Relaxed structures: Ru2Pt

In Ru2Pt, every Ru atom was replaced by Fe, Cu, Mo or Rh. Each began in the structure of Ru2Pt, and the atoms and the lattice relaxed within its symmetry.

Ru2Pt (R32), relaxed in vdW-DF (SIESTA):
{"group": "R32", "cell": {"a": 4.831, "c": 13.323}, "sites": [["Pt", "6c", 0, 0, 0.3341], ["Ru", "3a", 0, 0, 0], ["Ru", "9e", 0, 0.6626, 0.5]]}

Fe2Pt (R32), spin-polarized, relaxed in PBEsol (GPAW) (doubtful):
{"group": "R32", "cell": {"a": 4.574, "c": 12.876}, "sites": [["Fe", "3a", 0, 0, 0], ["Fe", "9e", 0, 0.6597, 0.5], ["Pt", "6c", 0, 0, 0.3347]]}

Fe2Pt (R32), spin-polarized, relaxed in vdW-DF (SIESTA):
{"group": "R32", "cell": {"a": 4.7, "c": 13.272}, "sites": [["Fe", "3a", 0, 0, 0], ["Fe", "9e", 0, 0.6583, 0.5], ["Pt", "6c", 0, 0, 0.3353]]}

Cu2Pt (R32), relaxed in PBEsol (GPAW):
{"group": "R32", "cell": {"a": 4.581, "c": 12.795}, "sites": [["Cu", "3a", 0, 0, 0], ["Cu", "9e", 0, 0.6651, 0.5], ["Pt", "6c", 0, 0, 0.333]]}

Cu2Pt (R32), relaxed in vdW-DF (SIESTA):
{"group": "R32", "cell": {"a": 4.73, "c": 13.225}, "sites": [["Cu", "3a", 0, 0, 0], ["Cu", "9e", 0, 0.6658, 0.5], ["Pt", "6c", 0, 0, 0.3325]]}

Mo2Pt (R32), relaxed in vdW-DF (SIESTA):
{"group": "R32", "cell": {"a": 4.905, "c": 13.885}, "sites": [["Mo", "3a", 0, 0, 0], ["Mo", "9e", 0, 0.666, 0.5], ["Pt", "6c", 0, 0, 0.3307]]}

Rh2Pt (R32), relaxed in vdW-DF (SIESTA):
{"group": "R32", "cell": {"a": 4.823, "c": 13.723}, "sites": [["Pt", "6c", 0, 0, 0.3337], ["Rh", "3a", 0, 0, 0], ["Rh", "9e", 0, 0.6644, 0.5]]}

Fe2Pt (R32), held on the lattice of Ru2Pt, spin-polarized, relaxed in PBEsol (GPAW):
{"group": "R32", "cell": {"a": 4.704, "c": 13.026}, "sites": [["Fe", "3a", 0, 0, 0], ["Fe", "9e", 0, 0.6598, 0.5], ["Pt", "6c", 0, 0, 0.3344]]}

Fe2Pt (R32), held on the lattice of Ru2Pt, spin-polarized, relaxed in vdW-DF (SIESTA):
{"group": "R32", "cell": {"a": 4.831, "c": 13.325}, "sites": [["Fe", "3a", 0, 0, 0], ["Fe", "9e", 0, 0.6579, 0.5], ["Pt", "6c", 0, 0, 0.335]]}
